Computed properties of Os2P2NCl (Pc)

The starting structure is that of OsPS (P2_1/c), with S replaced by equal parts of N and Cl in one ordered arrangement.

Method
We optimised the atoms and lattice with plane-wave LDA in VASP, keeping the symmetry. We then ran the hybrid HSE06@PBE (GPAW) on the result. For comparison we relaxed it with the machine-learned potential PET-OMAD-S.

Computing times, on virtual CPUs of a shared server
Method | k-points | One run
LDA (VASP) | 5×5×5 | not given
HSE06@PBE (GPAW) | 3×3×3 | 4 min on 4 CPUs
PET-OMAD-S | n/a | under 1 s on 1 CPU
One run is the wall time to compute the 12-atom cell from scratch, at fixed geometry with those k-points, plus any analysis of its bands, orbitals and charges, which differs between methods.

The HSE06@PBE k-mesh misses a band edge, which was reached by a step of 0.17 eV along the LDA bands. Spin-orbit coupling is left out of the properties listed below, though the crystal holds Os. The formation energy's elemental references include orthorhombic P.

Structure
{"space_group": "Pc (No. 7)", "abc_angstrom": [5.566, 5.598, 5.592], "angles": [90, 110.04, 90], "sites": [["N", "2a", 0.6719, 0.1408, 0.7976], ["P", "2a", 0.1337, 0.1072, 0.3782], ["P", "2a", 0.8321, 0.6531, 0.1469], ["Cl", "2a", 0.3467, 0.3761, 0.1933], ["Os", "2a", 0.2863, 0.2333, 0.7856], ["Os", "2a", 0.7292, 0.238, 0.1984]]}

Properties
Band gap (eV): LDA gives 0.20, HSE06@PBE gives 0.83
Formation energy (eV/atom): LDA gives −0.094, PET-OMAD-S gives 0.030
Volume per atom (Å³): LDA gives 13.64, PET-OMAD-S gives 13.74
Bulk modulus (GPa): LDA gives 217, PET-OMAD-S gives 199
Shear modulus (GPa): LDA gives 124, PET-OMAD-S gives 123
Highest TO phonon at Γ (cm⁻¹): LDA gives 572, PET-OMAD-S gives 555

Stability
At 0 K, LDA finds no imaginary vibration at the zone centre.